Relaxed structures: Pb4Sn3Te7

Biaxial strain was applied to Pb4Sn3Te7 in the (0001) plane. Positive strain is tensile. Indices refer to the conventional cell of the ordered crystal (R3m). On the cubic axes of the simpler crystal in which Sn and Pb aren't told apart, (0001) is of the type {111}. The atoms and the rest of the lattice relaxed, so that the only stress is the imposed one.

Pb4Sn3Te7 (R3m), -1.2% biaxial strain in the (0001) plane, relaxed in r2SCAN (VASP):
{"group": "R3m", "cell": {"a": 4.511, "c": 79.489}, "sites": [["Pb", "3a", 0, 0, 0.2869], ["Pb", "3a", 0, 0, 0.428], ["Pb", "3a", 0, 0, 0.5716], ["Pb", "3a", 0, 0, 0.8562], ["Sn", "3a", 0, 0, 0.001], ["Sn", "3a", 0, 0, 0.1422], ["Sn", "3a", 0, 0, 0.7139], ["Te", "3a", 0, 0, 0.0702], ["Te", "3a", 0, 0, 0.2139], ["Te", "3a", 0, 0, 0.3575], ["Te", "3a", 0, 0, 0.4984], ["Te", "3a", 0, 0, 0.6449], ["Te", "3a", 0, 0, 0.7859], ["Te", "3a", 0, 0, 0.9293]]}

Pb4Sn3Te7 (R3m), -1.2% biaxial strain in the (0001) plane, relaxed in PBEsol (VASP):
{"group": "R3m", "cell": {"a": 4.454, "c": 78.389}, "sites": [["Pb", "3a", 0, 0, 0.2869], ["Pb", "3a", 0, 0, 0.4281], ["Pb", "3a", 0, 0, 0.5716], ["Pb", "3a", 0, 0, 0.8563], ["Sn", "3a", 0, 0, 0.0011], ["Sn", "3a", 0, 0, 0.1422], ["Sn", "3a", 0, 0, 0.7139], ["Te", "3a", 0, 0, 0.0702], ["Te", "3a", 0, 0, 0.2139], ["Te", "3a", 0, 0, 0.3575], ["Te", "3a", 0, 0, 0.4984], ["Te", "3a", 0, 0, 0.6449], ["Te", "3a", 0, 0, 0.7859], ["Te", "3a", 0, 0, 0.9293]]}

Pb4Sn3Te7 (R3m), -2.4% biaxial strain in the (0001) plane, relaxed in r2SCAN (VASP):
{"group": "R3m", "cell": {"a": 4.456, "c": 80.425}, "sites": [["Pb", "3a", 0, 0, 0.2869], ["Pb", "3a", 0, 0, 0.428], ["Pb", "3a", 0, 0, 0.5716], ["Pb", "3a", 0, 0, 0.8562], ["Sn", "3a", 0, 0, 0.0011], ["Sn", "3a", 0, 0, 0.1422], ["Sn", "3a", 0, 0, 0.7139], ["Te", "3a", 0, 0, 0.0702], ["Te", "3a", 0, 0, 0.2139], ["Te", "3a", 0, 0, 0.3575], ["Te", "3a", 0, 0, 0.4984], ["Te", "3a", 0, 0, 0.6449], ["Te", "3a", 0, 0, 0.7859], ["Te", "3a", 0, 0, 0.9293]]}

Pb4Sn3Te7 (R3m), -2.4% biaxial strain in the (0001) plane, relaxed in PBEsol (VASP):
{"group": "R3m", "cell": {"a": 4.4, "c": 79.483}, "sites": [["Pb", "3a", 0, 0, 0.2869], ["Pb", "3a", 0, 0, 0.4281], ["Pb", "3a", 0, 0, 0.5716], ["Pb", "3a", 0, 0, 0.8563], ["Sn", "3a", 0, 0, 0.0011], ["Sn", "3a", 0, 0, 0.1422], ["Sn", "3a", 0, 0, 0.7139], ["Te", "3a", 0, 0, 0.0702], ["Te", "3a", 0, 0, 0.2139], ["Te", "3a", 0, 0, 0.3575], ["Te", "3a", 0, 0, 0.4984], ["Te", "3a", 0, 0, 0.6449], ["Te", "3a", 0, 0, 0.7859], ["Te", "3a", 0, 0, 0.9293]]}

Pb4Sn3Te7 (R3m), -3.6% biaxial strain in the (0001) plane, relaxed in r2SCAN (VASP):
{"group": "R3m", "cell": {"a": 4.402, "c": 81.504}, "sites": [["Pb", "3a", 0, 0, 0.2869], ["Pb", "3a", 0, 0, 0.4281], ["Pb", "3a", 0, 0, 0.5716], ["Pb", "3a", 0, 0, 0.8563], ["Sn", "3a", 0, 0, 0.0011], ["Sn", "3a", 0, 0, 0.1422], ["Sn", "3a", 0, 0, 0.7139], ["Te", "3a", 0, 0, 0.0701], ["Te", "3a", 0, 0, 0.2139], ["Te", "3a", 0, 0, 0.3575], ["Te", "3a", 0, 0, 0.4983], ["Te", "3a", 0, 0, 0.6449], ["Te", "3a", 0, 0, 0.7859], ["Te", "3a", 0, 0, 0.9293]]}

Pb4Sn3Te7 (R3m), -3.6% biaxial strain in the (0001) plane, relaxed in PBEsol (VASP):
{"group": "R3m", "cell": {"a": 4.346, "c": 80.552}, "sites": [["Pb", "3a", 0, 0, 0.1437], ["Pb", "3a", 0, 0, 0.4284], ["Pb", "3a", 0, 0, 0.5719], ["Pb", "3a", 0, 0, 0.7131], ["Sn", "3a", 0, 0, 0.2861], ["Sn", "3a", 0, 0, 0.8578], ["Sn", "3a", 0, 0, 0.9989], ["Te", "3a", 0, 0, 0.0707], ["Te", "3a", 0, 0, 0.2141], ["Te", "3a", 0, 0, 0.3551], ["Te", "3a", 0, 0, 0.5017], ["Te", "3a", 0, 0, 0.6425], ["Te", "3a", 0, 0, 0.7861], ["Te", "3a", 0, 0, 0.9299]]}

Pb4Sn3Te7 (R3m), -3.6% biaxial strain in the (0001) plane, other dimensions held, relaxed in r2SCAN (VASP):
{"group": "R3m", "cell": {"a": 4.402, "c": 78.652}, "sites": [["Pb", "3a", 0, 0, 0.287], ["Pb", "3a", 0, 0, 0.428], ["Pb", "3a", 0, 0, 0.5716], ["Pb", "3a", 0, 0, 0.8562], ["Sn", "3a", 0, 0, 0.0011], ["Sn", "3a", 0, 0, 0.1421], ["Sn", "3a", 0, 0, 0.7139], ["Te", "3a", 0, 0, 0.0701], ["Te", "3a", 0, 0, 0.2139], ["Te", "3a", 0, 0, 0.3575], ["Te", "3a", 0, 0, 0.4983], ["Te", "3a", 0, 0, 0.645], ["Te", "3a", 0, 0, 0.7859], ["Te", "3a", 0, 0, 0.9294]]}

Pb4Sn3Te7 (R3m), -3.6% biaxial strain in the (0001) plane, other dimensions held, relaxed in PBEsol (VASP):
{"group": "R3m", "cell": {"a": 4.346, "c": 77.414}, "sites": [["Pb", "3a", 0, 0, 0.1438], ["Pb", "3a", 0, 0, 0.4284], ["Pb", "3a", 0, 0, 0.5719], ["Pb", "3a", 0, 0, 0.713], ["Sn", "3a", 0, 0, 0.2861], ["Sn", "3a", 0, 0, 0.8578], ["Sn", "3a", 0, 0, 0.9989], ["Te", "3a", 0, 0, 0.0707], ["Te", "3a", 0, 0, 0.2141], ["Te", "3a", 0, 0, 0.3551], ["Te", "3a", 0, 0, 0.5017], ["Te", "3a", 0, 0, 0.6425], ["Te", "3a", 0, 0, 0.7861], ["Te", "3a", 0, 0, 0.9299]]}
